Relaxed structures: CsRbCaClI3

In CsRbCaClI3, every Cl atom was replaced by F or Br. Each began in the structure of CsRbCaClI3, and the atoms and the lattice relaxed within its symmetry.

CsRbCaClI3 (Imm2), relaxed in LDA (GPAW):
{"group": "Imm2", "cell": {"a": 5.199, "b": 5.899, "c": 18.546}, "sites": [["Ca", "2a", 0, 0, 0.9986], ["Cl", "2b", 0, 0.5, 0.4935], ["Cs", "2a", 0, 0, 0.3606], ["I", "2a", 0, 0, 0.1637], ["I", "2a", 0, 0, 0.833], ["I", "2b", 0, 0.5, 0.0072], ["Rb", "2a", 0, 0, 0.6435]]}

CsRbCaClI3 (Imm2), relaxed in MS-B86bl (VASP):
{"group": "Imm2", "cell": {"a": 5.505, "b": 6.318, "c": 20.013}, "sites": [["Ca", "2a", 0, 0, 0.9993], ["Cl", "2b", 0, 0.5, 0.4974], ["Cs", "2a", 0, 0, 0.3571], ["I", "2a", 0, 0, 0.1594], ["I", "2a", 0, 0, 0.838], ["I", "2b", 0, 0.5, 0.0047], ["Rb", "2a", 0, 0, 0.644]]}

CsRbCaFI3 (Imm2), relaxed in PBEsol (our DFT code):
{"group": "Imm2", "cell": {"a": 4.398, "b": 6.197, "c": 19.72}, "sites": [["Ca", "2a", 0, 0, 0.9991], ["Cs", "2a", 0, 0, 0.3499], ["F", "2b", 0, 0.5, 0.496], ["I", "2a", 0, 0, 0.1599], ["I", "2a", 0, 0, 0.837], ["I", "2b", 0, 0.5, 0.0054], ["Rb", "2a", 0, 0, 0.6526]]}

CsRbCaFI3 (Imm2), relaxed in LDA (GPAW):
{"group": "Imm2", "cell": {"a": 4.324, "b": 6.064, "c": 19.268}, "sites": [["Ca", "2a", 0, 0, 0.9988], ["Cs", "2a", 0, 0, 0.3507], ["F", "2b", 0, 0.5, 0.4944], ["I", "2a", 0, 0, 0.1607], ["I", "2a", 0, 0, 0.8359], ["I", "2b", 0, 0.5, 0.0064], ["Rb", "2a", 0, 0, 0.6532]]}

CsRbCaFI3 (Imm2), relaxed in MS-B86bl (VASP):
{"group": "Imm2", "cell": {"a": 4.578, "b": 6.466, "c": 20.679}, "sites": [["Ca", "2a", 0, 0, 0.9997], ["Cs", "2a", 0, 0, 0.3491], ["F", "2b", 0, 0.5, 0.4977], ["I", "2a", 0, 0, 0.1579], ["I", "2a", 0, 0, 0.8395], ["I", "2b", 0, 0.5, 0.0046], ["Rb", "2a", 0, 0, 0.6515]]}

CsRbCaBrI3 (Imm2), relaxed in PBEsol (our DFT code):
{"group": "Imm2", "cell": {"a": 5.594, "b": 6.014, "c": 18.753}, "sites": [["Br", "2b", 0, 0.5, 0.4982], ["Ca", "2a", 0, 0, 0.999], ["Cs", "2a", 0, 0, 0.361], ["I", "2a", 0, 0, 0.1632], ["I", "2a", 0, 0, 0.834], ["I", "2b", 0, 0.5, 0.0046], ["Rb", "2a", 0, 0, 0.64]]}

CsRbCaBrI3 (Imm2), relaxed in LDA (GPAW):
{"group": "Imm2", "cell": {"a": 5.491, "b": 5.887, "c": 18.305}, "sites": [["Br", "2b", 0, 0.5, 0.4981], ["Ca", "2a", 0, 0, 0.9986], ["Cs", "2a", 0, 0, 0.362], ["I", "2a", 0, 0, 0.1646], ["I", "2a", 0, 0, 0.832], ["I", "2b", 0, 0.5, 0.0055], ["Rb", "2a", 0, 0, 0.6392]]}

CsRbCaBrI3 (Imm2), relaxed in MS-B86bl (VASP):
{"group": "Imm2", "cell": {"a": 5.826, "b": 6.298, "c": 19.78}, "sites": [["Br", "2b", 0, 0.5, 0.4991], ["Ca", "2a", 0, 0, 0.9993], ["Cs", "2a", 0, 0, 0.3588], ["I", "2a", 0, 0, 0.1601], ["I", "2a", 0, 0, 0.8375], ["I", "2b", 0, 0.5, 0.004], ["Rb", "2a", 0, 0, 0.6412]]}

CsRbCaBrI3 (Imm2), held on the lattice of CsRbCaClI3, relaxed in r2SCAN (our DFT code):
{"group": "Imm2", "cell": {"a": 5.355, "b": 6.115, "c": 19.335}, "sites": [["Br", "2b", 0, 0.5, 0.4928], ["Ca", "2a", 0, 0, 0.0003], ["Cs", "2a", 0, 0, 0.3584], ["I", "2a", 0, 0, 0.1625], ["I", "2a", 0, 0, 0.8346], ["I", "2b", 0, 0.5, 0.0065], ["Rb", "2a", 0, 0, 0.6449]]}

CsRbCaBrI3 (Imm2), held on the lattice of CsRbCaClI3, relaxed in PBEsol (our DFT code):
{"group": "Imm2", "cell": {"a": 5.293, "b": 6.03, "c": 18.986}, "sites": [["Br", "2b", 0, 0.5, 0.4891], ["Ca", "2a", 0, 0, 0.0008], ["Cs", "2a", 0, 0, 0.3593], ["I", "2a", 0, 0, 0.1632], ["I", "2a", 0, 0, 0.8346], ["I", "2b", 0, 0.5, 0.0073], ["Rb", "2a", 0, 0, 0.6456]]}

CsRbCaBrI3 (Imm2), held on the lattice of CsRbCaClI3, relaxed in LDA (GPAW):
{"group": "Imm2", "cell": {"a": 5.198, "b": 5.898, "c": 18.545}, "sites": [["Br", "2b", 0, 0.5, 0.4848], ["Ca", "2a", 0, 0, 0.0019], ["Cs", "2a", 0, 0, 0.3605], ["I", "2a", 0, 0, 0.1652], ["I", "2a", 0, 0, 0.8331], ["I", "2b", 0, 0.5, 0.0089], ["Rb", "2a", 0, 0, 0.6456]]}

CsRbCaBrI3 (Imm2), held on the lattice of CsRbCaClI3, relaxed in MS-B86bl (VASP):
{"group": "Imm2", "cell": {"a": 5.505, "b": 6.318, "c": 20.021}, "sites": [["Br", "2b", 0, 0.5, 0.496], ["Ca", "2a", 0, 0, 0.9998], ["Cs", "2a", 0, 0, 0.3565], ["I", "2a", 0, 0, 0.1599], ["I", "2a", 0, 0, 0.8375], ["I", "2b", 0, 0.5, 0.0052], ["Rb", "2a", 0, 0, 0.6451]]}
